Relaxed structures: Cr3FeCo4

Biaxial strain was applied to Cr3FeCo4 in the (001) plane. Positive strain is tensile. The atoms and the rest of the lattice relaxed, so that the only stress is the imposed one.

Cr3FeCo4 (I4/mmm), -3% biaxial strain in the (001) plane, spin-polarized, relaxed in PBEsol (doubtful):
{"group": "I4/mmm", "cell": {"a": 3.357, "c": 14.307}, "sites": [["Co", "8g", 0, 0.5, 0.1227], ["Cr", "2a", 0, 0, 0], ["Cr", "4e", 0, 0, 0.2502], ["Fe", "2b", 0, 0, 0.5]]}

Cr3FeCo4 (I4/mmm), -1.5% biaxial strain in the (001) plane, spin-polarized, relaxed in PBEsol (doubtful):
{"group": "I4/mmm", "cell": {"a": 3.408, "c": 14.103}, "sites": [["Co", "8g", 0, 0.5, 0.1231], ["Cr", "2a", 0, 0, 0], ["Cr", "4e", 0, 0, 0.2507], ["Fe", "2b", 0, 0, 0.5]]}

Cr3FeCo4 (I4/mmm), +1.5% biaxial strain in the (001) plane, spin-polarized, relaxed in PBEsol (doubtful):
{"group": "I4/mmm", "cell": {"a": 3.512, "c": 13.724}, "sites": [["Co", "8g", 0, 0.5, 0.1242], ["Cr", "2a", 0, 0, 0], ["Cr", "4e", 0, 0, 0.251], ["Fe", "2b", 0, 0, 0.5]]}

Cr3FeCo4 (I4/mmm), +3% biaxial strain in the (001) plane, spin-polarized, relaxed in PBEsol (doubtful):
{"group": "I4/mmm", "cell": {"a": 3.564, "c": 13.551}, "sites": [["Co", "8g", 0, 0.5, 0.1245], ["Cr", "2a", 0, 0, 0], ["Cr", "4e", 0, 0, 0.2511], ["Fe", "2b", 0, 0, 0.5]]}

Cr3FeCo4 (I4/mmm), +3% biaxial strain in the (001) plane, other dimensions held, spin-polarized, relaxed in PBEsol (doubtful):
{"group": "I4/mmm", "cell": {"a": 3.564, "c": 13.907}, "sites": [["Co", "8g", 0, 0.5, 0.1245], ["Cr", "2a", 0, 0, 0], ["Cr", "4e", 0, 0, 0.2512], ["Fe", "2b", 0, 0, 0.5]]}
